Relaxed structures: MgGeO3

A uniaxial stress strained MgGeO3 along [010]. Positive strain is tensile. Indices refer to the conventional cell of the ordered crystal (P21/m). The atoms and the rest of the lattice relaxed, so that the only stress is the imposed one.

MgGeO3 (P21/m), relaxed in r2SCAN+D3(BJ) (VASP):
{"group": "P2_1/m", "cell": {"a": 5.54, "b": 2.977, "c": 7.278, "beta": 99.09}, "sites": [["Ge", "2e", 0.2836, 0.75, 0.6999], ["Mg", "2e", 0.1873, 0.75, 0.138], ["O", "2e", 0.0712, 0.75, 0.856], ["O", "2e", 0.2327, 0.25, 0.5635], ["O", "2e", 0.4197, 0.25, 0.1852]]}

MgGeO3 (P21/m), -3% uniaxial strain along [010], relaxed in HSE06+D3 (VASP):
{"group": "P2_1/m", "cell": {"a": 5.542, "b": 2.885, "c": 7.48, "beta": 97.12}, "sites": [["Ge", "2e", 0.2933, 0.75, 0.7046], ["Mg", "2e", 0.1832, 0.75, 0.1327], ["O", "2e", 0.0787, 0.75, 0.8586], ["O", "2e", 0.2433, 0.25, 0.5704], ["O", "2e", 0.4167, 0.25, 0.185]]}

MgGeO3 (P21/m), -3% uniaxial strain along [010], relaxed in rev-vdW-DF2 (VASP):
{"group": "P2_1/m", "cell": {"a": 5.6, "b": 2.914, "c": 7.41, "beta": 97.94}, "sites": [["Ge", "2e", 0.288, 0.75, 0.7006], ["Mg", "2e", 0.1863, 0.75, 0.1361], ["O", "2e", 0.0743, 0.75, 0.857], ["O", "2e", 0.2368, 0.25, 0.5604], ["O", "2e", 0.4203, 0.25, 0.1846]]}

MgGeO3 (P21/m), -3% uniaxial strain along [010], relaxed in r2SCAN+D3(BJ) (VASP):
{"group": "P2_1/m", "cell": {"a": 5.562, "b": 2.887, "c": 7.285, "beta": 98.58}, "sites": [["Ge", "2e", 0.2852, 0.75, 0.6988], ["Mg", "2e", 0.1871, 0.75, 0.1373], ["O", "2e", 0.0727, 0.75, 0.8553], ["O", "2e", 0.2349, 0.25, 0.5573], ["O", "2e", 0.4223, 0.25, 0.1845]]}

MgGeO3 (P21/m), -1.5% uniaxial strain along [010], relaxed in HSE06+D3 (VASP):
{"group": "P2_1/m", "cell": {"a": 5.532, "b": 2.93, "c": 7.473, "beta": 97.5}, "sites": [["Ge", "2e", 0.2915, 0.75, 0.705], ["Mg", "2e", 0.1837, 0.75, 0.1332], ["O", "2e", 0.0775, 0.75, 0.8589], ["O", "2e", 0.2411, 0.25, 0.5732], ["O", "2e", 0.4161, 0.25, 0.1855]]}

MgGeO3 (P21/m), -1.5% uniaxial strain along [010], relaxed in rev-vdW-DF2 (VASP):
{"group": "P2_1/m", "cell": {"a": 5.589, "b": 2.959, "c": 7.4, "beta": 98.28}, "sites": [["Ge", "2e", 0.2865, 0.75, 0.701], ["Mg", "2e", 0.1868, 0.75, 0.1366], ["O", "2e", 0.0731, 0.75, 0.8572], ["O", "2e", 0.2351, 0.25, 0.563], ["O", "2e", 0.4194, 0.25, 0.185]]}

MgGeO3 (P21/m), -1.5% uniaxial strain along [010], relaxed in r2SCAN+D3(BJ) (VASP):
{"group": "P2_1/m", "cell": {"a": 5.552, "b": 2.932, "c": 7.28, "beta": 98.82}, "sites": [["Ge", "2e", 0.2847, 0.75, 0.6993], ["Mg", "2e", 0.187, 0.75, 0.1378], ["O", "2e", 0.0721, 0.75, 0.8556], ["O", "2e", 0.2341, 0.25, 0.5603], ["O", "2e", 0.4207, 0.25, 0.1848]]}

MgGeO3 (P21/m), +1.5% uniaxial strain along [010], relaxed in HSE06+D3 (VASP):
{"group": "P2_1/m", "cell": {"a": 5.516, "b": 3.019, "c": 7.443, "beta": 98.54}, "sites": [["Ge", "2e", 0.2868, 0.75, 0.7056], ["Mg", "2e", 0.1852, 0.75, 0.1349], ["O", "2e", 0.0747, 0.75, 0.8593], ["O", "2e", 0.2352, 0.25, 0.5781], ["O", "2e", 0.4155, 0.25, 0.1865]]}

MgGeO3 (P21/m), +1.5% uniaxial strain along [010], relaxed in rev-vdW-DF2 (VASP):
{"group": "P2_1/m", "cell": {"a": 5.569, "b": 3.049, "c": 7.384, "beta": 98.96}, "sites": [["Ge", "2e", 0.2837, 0.75, 0.7018], ["Mg", "2e", 0.1876, 0.75, 0.1378], ["O", "2e", 0.071, 0.75, 0.8578], ["O", "2e", 0.2318, 0.25, 0.5685], ["O", "2e", 0.4176, 0.25, 0.1857]]}

MgGeO3 (P21/m), +1.5% uniaxial strain along [010], relaxed in r2SCAN+D3(BJ) (VASP):
{"group": "P2_1/m", "cell": {"a": 5.529, "b": 3.021, "c": 7.268, "beta": 99.42}, "sites": [["Ge", "2e", 0.2823, 0.75, 0.7002], ["Mg", "2e", 0.1876, 0.75, 0.1386], ["O", "2e", 0.0703, 0.75, 0.8561], ["O", "2e", 0.2312, 0.25, 0.5662], ["O", "2e", 0.4187, 0.25, 0.1857]]}

MgGeO3 (P21/m), +3% uniaxial strain along [010], relaxed in HSE06+D3 (VASP):
{"group": "P2_1/m", "cell": {"a": 5.508, "b": 3.064, "c": 7.43, "beta": 99.08}, "sites": [["Ge", "2e", 0.2843, 0.75, 0.7059], ["Mg", "2e", 0.1861, 0.75, 0.1357], ["O", "2e", 0.0733, 0.75, 0.8595], ["O", "2e", 0.2322, 0.25, 0.5806], ["O", "2e", 0.4153, 0.25, 0.1871]]}

MgGeO3 (P21/m), +3% uniaxial strain along [010], relaxed in rev-vdW-DF2 (VASP):
{"group": "P2_1/m", "cell": {"a": 5.562, "b": 3.094, "c": 7.37, "beta": 99.82}, "sites": [["Ge", "2e", 0.2788, 0.75, 0.7018], ["Mg", "2e", 0.1895, 0.75, 0.1389], ["O", "2e", 0.0686, 0.75, 0.858], ["O", "2e", 0.2257, 0.25, 0.5705], ["O", "2e", 0.4187, 0.25, 0.187]]}

MgGeO3 (P21/m), +3% uniaxial strain along [010], relaxed in r2SCAN+D3(BJ) (VASP):
{"group": "P2_1/m", "cell": {"a": 5.518, "b": 3.066, "c": 7.255, "beta": 100.31}, "sites": [["Ge", "2e", 0.2763, 0.75, 0.6995], ["Mg", "2e", 0.1903, 0.75, 0.1395], ["O", "2e", 0.0675, 0.75, 0.8562], ["O", "2e", 0.2244, 0.25, 0.5677], ["O", "2e", 0.4207, 0.25, 0.1872]]}

MgGeO3 (P21/m), +3% uniaxial strain along [010], other dimensions held, relaxed in HSE06+D3 (VASP):
{"group": "P2_1/m", "cell": {"a": 5.522, "b": 3.064, "c": 7.462, "beta": 97.85}, "sites": [["Ge", "2e", 0.2929, 0.75, 0.7085], ["Mg", "2e", 0.1822, 0.75, 0.1349], ["O", "2e", 0.0772, 0.75, 0.8606], ["O", "2e", 0.2422, 0.25, 0.5843], ["O", "2e", 0.4102, 0.25, 0.1859]]}

MgGeO3 (P21/m), +3% uniaxial strain along [010], other dimensions held, relaxed in rev-vdW-DF2 (VASP):
{"group": "P2_1/m", "cell": {"a": 5.579, "b": 3.094, "c": 7.394, "beta": 98.59}, "sites": [["Ge", "2e", 0.2873, 0.75, 0.7041], ["Mg", "2e", 0.1856, 0.75, 0.1382], ["O", "2e", 0.0725, 0.75, 0.859], ["O", "2e", 0.2349, 0.25, 0.5738], ["O", "2e", 0.4139, 0.25, 0.186]]}

MgGeO3 (P21/m), +3% uniaxial strain along [010], other dimensions held, relaxed in r2SCAN+D3(BJ) (VASP):
{"group": "P2_1/m", "cell": {"a": 5.539, "b": 3.066, "c": 7.278, "beta": 99.06}, "sites": [["Ge", "2e", 0.2856, 0.75, 0.7025], ["Mg", "2e", 0.1859, 0.75, 0.1389], ["O", "2e", 0.0715, 0.75, 0.8573], ["O", "2e", 0.2342, 0.25, 0.5717], ["O", "2e", 0.4153, 0.25, 0.1858]]}
